Relaxed structures: Sc2Pt9Ni

In Sc2Pt9Ni, one Sc atom in 4 was replaced by Ti or Ta. All runs used one cell of 24 atoms, in which the atoms and the lattice relaxed.

Sc2Pt9Ni (P4/mmm), relaxed in PBEsol:
{"group": "P4/mmm", "cell": {"a": 3.908, "c": 11.756}, "sites": [["Ni", "1a", 0, 0, 0], ["Pt", "1c", 0.5, 0.5, 0], ["Pt", "2e", 0, 0.5, 0.5], ["Pt", "2h", 0.5, 0.5, 0.3306], ["Pt", "4i", 0, 0.5, 0.1605], ["Sc", "2g", 0, 0, 0.3295]]}

Ti substituting for Sc in Sc2Pt9Ni (P4/mmm), 1 in 4, spin-polarized, relaxed in PBEsol:
{"group": "I4mm", "cell": {"a": 5.519, "c": 23.409}, "sites": [["Ni", "2a", 0, 0, 0.5012], ["Ni", "2a", 0, 0, 0.9998], ["Pt", "4b", 0, 0.5, 0.0006], ["Pt", "4b", 0, 0.5, 0.1653], ["Pt", "4b", 0, 0.5, 0.334], ["Pt", "8c", 0.2475, 0.2475, 0.0818], ["Pt", "8c", 0.2478, 0.2478, 0.2486], ["Pt", "8c", 0.2499, 0.2499, 0.4198], ["Sc", "2a", 0, 0, 0.3355], ["Sc", "2a", 0, 0, 0.6646], ["Sc", "2a", 0, 0, 0.8353], ["Ti", "2a", 0, 0, 0.1634]]}

Ta substituting for Sc in Sc2Pt9Ni (P4/mmm), 1 in 4, spin-polarized, relaxed in PBEsol:
{"group": "I4mm", "cell": {"a": 5.533, "c": 23.449}, "sites": [["Ni", "2a", 0, 0, 0.5005], ["Ni", "2a", 0, 0, 0.9992], ["Pt", "4b", 0, 0.5, 0.0003], ["Pt", "4b", 0, 0.5, 0.1653], ["Pt", "4b", 0, 0.5, 0.3342], ["Pt", "8c", 0.2481, 0.2481, 0.0814], ["Pt", "8c", 0.2483, 0.2483, 0.2489], ["Pt", "8c", 0.2498, 0.2498, 0.4197], ["Sc", "2a", 0, 0, 0.336], ["Sc", "2a", 0, 0, 0.6644], ["Sc", "2a", 0, 0, 0.8365], ["Ta", "2a", 0, 0, 0.1635]]}
